Relaxed structures: Nb6Ni7

Films of Nb6Ni7 with (10-11) faces were cut to different thicknesses. Each has the bulk's composition, and bare surfaces. The in-plane lattice was held at the bulk's, and all atoms relaxed.

The (10-11) surface of Nb6Ni7 (R-3m), 4.1 Å film, relaxed in r2SCAN:
13
Lattice="4.8457 0 0 -2.4229 8.8531 0 0 0 16.7161" pbc="T T F"
Ni 0 6.294 6.739
Nb 2.423 5.281 6.759
Nb 2.423 8.09 7.142
Nb 0 3.874 7.704
Ni 1.196 1.429 7.956
Ni 3.65 1.429 7.956
Ni 0 8.189 8.358
Ni -1.227 6.097 8.76
Ni 1.227 6.097 8.76
Nb 2.423 3.652 9.012
Nb 2.423 8.289 9.574
Ni 2.423 1.231 9.977
Nb 0 2.244 9.957

The (10-11) surface of Nb6Ni7 (R-3m), 4.1 Å film, relaxed in PBEsol:
13
Lattice="4.8192 0 0 -2.4096 8.7988 0 0 0 16.7161" pbc="T T F"
Ni 0 6.259 6.749
Nb 2.41 5.222 6.773
Nb 2.41 7.993 7.152
Nb 0 3.849 7.699
Ni 1.19 1.424 7.939
Ni 3.629 1.424 7.939
Ni 0 8.139 8.358
Ni -1.219 6.055 8.777
Ni 1.219 6.055 8.777
Nb 2.41 3.63 9.017
Nb 2.41 8.285 9.564
Nb 0 2.258 9.943
Ni 2.41 1.22 9.967

The (10-11) surface of Nb6Ni7 (R-3m), 8.2 Å film, relaxed in r2SCAN:
26
Lattice="4.8457 0 0 -2.4229 8.8531 0 0 0 20.8374" pbc="T T F"
Nb 2.423 5.346 6.645
Ni 0 6.314 6.714
Nb 2.423 8.033 7.14
Nb 0 3.874 7.659
Ni 1.187 1.447 8.026
Ni 3.658 1.447 8.026
Ni 0 8.207 8.26
Ni -1.213 6.126 8.756
Ni 1.213 6.126 8.756
Nb 2.423 3.668 8.99
Nb 2.423 8.305 9.794
Ni 2.423 1.055 10.027
Nb 0 2.171 10.193
Nb 0 4.691 10.644
Ni 2.423 5.807 10.81
Nb 0 7.41 11.043
Nb 2.423 3.194 11.847
Ni 1.213 0.736 12.081
Ni 3.633 0.736 12.081
Ni 2.423 7.508 12.577
Ni -1.187 5.414 12.812
Ni 1.187 5.414 12.812
Nb 0 2.987 13.178
Nb 0 7.682 13.698
Ni 0 0.548 14.123
Nb 2.423 1.516 14.192

The (10-11) surface of Nb6Ni7 (R-3m), 8.2 Å film, relaxed in PBEsol:
26
Lattice="4.8192 0 0 -2.4096 8.7988 0 0 0 20.8374" pbc="T T F"
Nb 2.41 5.294 6.672
Ni 0 6.279 6.723
Nb 2.41 7.966 7.166
Nb 0 3.856 7.679
Ni 1.181 1.443 8.024
Ni 3.638 1.443 8.024
Ni 0 8.157 8.273
Ni -1.206 6.085 8.766
Ni 1.206 6.085 8.766
Nb 2.41 3.642 9.004
Nb 2.41 8.264 9.81
Ni 2.41 1.049 10.026
Nb 0 2.161 10.187
Nb 0 4.659 10.65
Ni 2.41 5.77 10.811
Nb 0 7.354 11.027
Nb 2.41 3.178 11.833
Ni 1.206 0.735 12.072
Ni 3.613 0.735 12.072
Ni 2.41 7.461 12.564
Ni -1.181 5.376 12.813
Ni 1.181 5.376 12.813
Nb 0 2.964 13.158
Nb 0 7.652 13.671
Ni 0 0.541 14.115
Nb 2.41 1.526 14.165

The (10-11) surface of Nb6Ni7 (R-3m), 12.4 Å film, relaxed in r2SCAN:
39
Lattice="4.8457 0 0 -2.4229 8.8531 0 0 0 24.9586" pbc="T T F"
Nb 2.423 5.331 6.638
Ni 0 6.311 6.702
Nb 2.423 8.038 7.129
Nb 0 3.869 7.654
Ni 1.189 1.433 8.029
Ni 3.656 1.433 8.029
Ni 0 8.198 8.258
Ni -1.213 6.128 8.75
Ni 1.213 6.128 8.75
Nb 2.423 3.683 8.947
Nb 2.423 8.315 9.763
Ni 2.423 1.05 10.037
Nb 0 2.181 10.192
Nb 0 4.699 10.633
Ni 2.423 5.784 10.796
Nb 0 7.451 11.033
Nb 2.423 3.157 11.749
Ni 1.207 0.747 12.107
Ni 3.639 0.747 12.107
Ni 2.423 7.526 12.479
Ni -1.216 5.451 12.852
Ni 1.216 5.451 12.852
Nb 0 3.041 13.21
Nb 0 7.6 13.926
Ni 0 0.414 14.162
Nb 2.423 1.499 14.325
Nb 2.423 4.017 14.766
Ni 0 5.148 14.921
Nb 2.423 6.736 15.195
Nb 0 2.515 16.012
Ni 1.209 0.071 16.208
Ni 3.636 0.071 16.208
Ni 0 6.853 16.7
Ni -1.233 4.765 16.93
Ni 1.233 4.765 16.93
Nb 2.423 2.329 17.304
Nb 2.423 7.013 17.829
Nb 0 0.867 18.32
Ni 0 8.74 18.256

The (10-11) surface of Nb6Ni7 (R-3m), 12.4 Å film, relaxed in PBEsol:
39
Lattice="4.8192 0 0 -2.4096 8.7988 0 0 0 24.9586" pbc="T T F"
Nb 2.41 5.288 6.67
Ni 0 6.276 6.721
Nb 2.41 7.972 7.167
Nb 0 3.849 7.685
Ni 1.182 1.432 8.039
Ni 3.637 1.432 8.039
Ni 0 8.15 8.281
Ni -1.207 6.088 8.769
Ni 1.207 6.088 8.769
Nb 2.41 3.659 8.973
Nb 2.41 8.27 9.793
Ni 2.41 1.046 10.045
Nb 0 2.169 10.2
Nb 0 4.668 10.648
Ni 2.41 5.746 10.803
Nb 0 7.395 11.042
Nb 2.41 3.141 11.753
Ni 1.202 0.747 12.104
Ni 3.617 0.747 12.104
Ni 2.41 7.479 12.479
Ni -1.207 5.413 12.854
Ni 1.207 5.413 12.854
Nb 0 3.019 13.206
Nb 0 7.564 13.917
Ni 0 0.414 14.155
Nb 2.41 1.492 14.311
Nb 2.41 3.991 14.759
Ni 0 5.114 14.914
Nb 2.41 6.689 15.165
Nb 0 2.501 15.986
Ni 1.203 0.072 16.19
Ni 3.616 0.072 16.19
Ni 0 6.809 16.677
Ni -1.228 4.728 16.92
Ni 1.228 4.728 16.92
Nb 2.41 2.311 17.274
Nb 2.41 6.987 17.791
Ni 0 8.682 18.237
Nb 0 0.872 18.289
